Crystal record: NiMn2Se4 (Fd-3m)

This crystal was derived from NiMn2Te4 (Fd-3m; itself made from NiCo2S4 by substitution) by replacing Te by Se.

How was it computed?
The geometry is from PBE (Quantum ESPRESSO, 45 Ry cutoff) under symmetry constraints. Single-point runs followed with LDA (VASP). Values from the machine-learned potential SevenNet-l3i5 follow a separate relaxation.

Computing times, on virtual CPUs of a shared server
Method | k-points | One run
PBE (Quantum ESPRESSO) | 5×5×5 | 4 min on 8 CPUs
LDA (VASP) | 5×5×5 | not given
SevenNet-l3i5 | n/a | under 1 s on 1 CPU
One run is the wall time to compute the 14-atom cell from scratch, at fixed geometry with those k-points, plus any analysis of its bands, orbitals and charges, which differs between methods.

The density of states is a broadened average over interpolated bands, and can be 20% or more from the value at the Fermi level itself. The formation energy's elemental references include antiferromagnetic fcc Mn. The spins were started parallel, and another order may lie lower.

Where are the atoms?
The crystal is cubic (Fd-3m). Its primitive cell in fractional coordinates:
a, b, c = 7.287, 7.287, 7.287 Å; α, β, γ = 60°, 60°, 60°
Mn 0.125 0.625 0.125
Mn 0.125 0.125 0.625
Mn 0.125 0.125 0.125
Mn 0.625 0.125 0.125
Ni 0.75 0.75 0.75
Ni 0.5 0.5 0.5
Se 0.8801 0.3596 0.8801
Se 0.3699 0.3699 0.8904
Se 0.3699 0.3699 0.3699
Se 0.8904 0.3699 0.3699
Se 0.8801 0.8801 0.8801
Se 0.3596 0.8801 0.8801
Se 0.3699 0.8904 0.3699
Se 0.8801 0.8801 0.3596

What is known of its stability?
At 0 K, SevenNet-l3i5 finds no imaginary vibration at the zone centre.

What does the calculation predict?
Property | Method and value
Formation energy (eV/atom) | SevenNet-l3i5 gives −0.387
Spin moment per atom (μB) | LDA gives 0.75
Volume per atom (Å³) | SevenNet-l3i5 gives 19.01
Bulk modulus (GPa) | SevenNet-l3i5 gives 18
Density of states within 0.4 eV of E_F (states/eV per atom) | LDA gives 0.67